Computed properties of MgCuMo2O8 (P2)

This crystal was modelled from MgZnW2O8 (P2; itself made from ZnWO4 by substitution) by replacing W by Mo, then replacing Zn by Cu.

The geometry is from r2SCAN (VASP, 520 eV cutoff) under symmetry constraints. Values from PBEsol (VASP) and the machine-learned potential PET-OMat-S follow a separate relaxation.

Computing times, on virtual CPUs of a shared Intel Xeon server
Method | k-points | One run
r2SCAN (VASP) | 6×5×6 | 5.4 min on 8 CPUs
PBEsol (VASP) | 6×5×6 | 5.7 min on 2 CPUs
PET-OMat-S | n/a | under 1 s on 1 CPU
One run is the wall time to compute the 12-atom cell from scratch, at fixed geometry with those k-points, plus any analysis of its bands, orbitals and charges, which differs between methods.

A machine-learned potential finds that this structure, once disturbed, distorts and gains at least 6 meV per atom. Bulk MgCuMo2O8 was computed with parallel spins. At its relaxed geometry under PBEsol, one antiparallel start ends about 35 meV per magnetic atom higher, and no other order was tried.

The crystal is monoclinic (P2). Its primitive cell in POSCAR format:
MgCuMo2O8
1.0
0 -0.0404 4.6599
5.7459 0 0
0 4.8496 -0.0414
O Mg Cu Mo
8 1 1 2
Direct
0.7831 0.1064 0.8112
0.2169 0.1064 0.1888
0.2174 0.8917 0.6915
0.7826 0.8917 0.3085
0.7454 0.3748 0.3404
0.2546 0.3748 0.6596
0.2639 0.6283 0.1663
0.7361 0.6283 0.8337
0.5 0.3258 0
0.5 0.6719 0.5
0 0.186 0.5
0 0.8141 0

Band gap (eV): r2SCAN gives 0.32, PBEsol gives 0.00
Formation energy (eV/atom): r2SCAN gives −2.101, PBEsol gives −1.954
Spin moment per atom (μB): r2SCAN gives 0.08, PBEsol gives 0.08
Volume per atom (Å³): r2SCAN gives 10.82, PBEsol gives 10.68, PET-OMat-S gives 11.16

In r2SCAN the valence edge is mainly Cu d and O p; the conduction edge is mainly Cu d and Mo d. Local-orbital PBEsol in the program CP2K disagrees on the band gap, giving 0.64 eV.

At 0 K, PET-OMat-S finds it unstable against strain.